Computed properties of SrCaPt2Ge6 (Amm2)

This crystal was modelled from BaPtGe3 (I4mm) by replacing 50% of the Ba by Sr in an ordered pattern, then replacing Ba by Ca.

How was it computed?
The DFT code relaxed the cell in PBEsol, with the DFT code's soft PAW datasets, plane waves to 420 eV, Gaussian smearing of 0.1 eV. A copy was also relaxed with the machine-learned potential PET-OMat-S.

Computing times, on virtual CPUs of a shared AMD EPYC server
Method | k-points | One run
PBEsol | 6×6×5 | 81 s on 1 CPU
r2SCAN | 6×6×5 | 78 s on 1 CPU
HSE06 | 6×6×5 | 1.8 min on 8 CPUs
HISS | 6×6×5 | 2 min on 8 CPUs
PET-OMat-S | n/a | under 1 s on 1 CPU
One run is the wall time to compute the 10-atom cell from scratch, at fixed geometry with those k-points, plus any analysis of its bands, orbitals and charges, which differs between methods.

The density of states is a broadened average over interpolated bands, and can be 20% or more from the value at the Fermi level itself.

What does the calculation predict?
Property | PBEsol | PET-OMat-S
Formation energy (eV/atom) | −0.645 | −0.596
Volume per atom (Å³) | 19.91 | 20.78
Bulk modulus (GPa) | 91 | 77
Density of states at E_F (states/eV per atom) | 0.31 | n/a
Shear modulus (GPa) | 32 | 27
Debye temperature from elasticity (K) | 248 | 230
Highest phonon at Γ (cm⁻¹) | 252 | 242

It has no band gap in PBEsol. It has none in HSE06 or HISS either.

What is known of its stability?
At 0 K, PBEsol finds no imaginary vibration at the zone centre.

Where are the atoms?
The crystal is orthorhombic (Amm2). Its primitive cell in fractional coordinates:
a, b, c = 5.928, 5.928, 6.278 Å; α, β, γ = 90°, 90°, 64.52°
Ge 0.5989 0.5989 0
Ge 0.0974 0.0974 0.5
Ge 0.9962 0.4936 0.2515
Ge 0.4936 0.9962 0.7485
Ge 0.4936 0.9962 0.2515
Ge 0.9962 0.4936 0.7485
Sr 0.9999 0.9999 0
Ca 0.5014 0.5014 0.5
Pt 0.8548 0.8548 0.5
Pt 0.3565 0.3565 0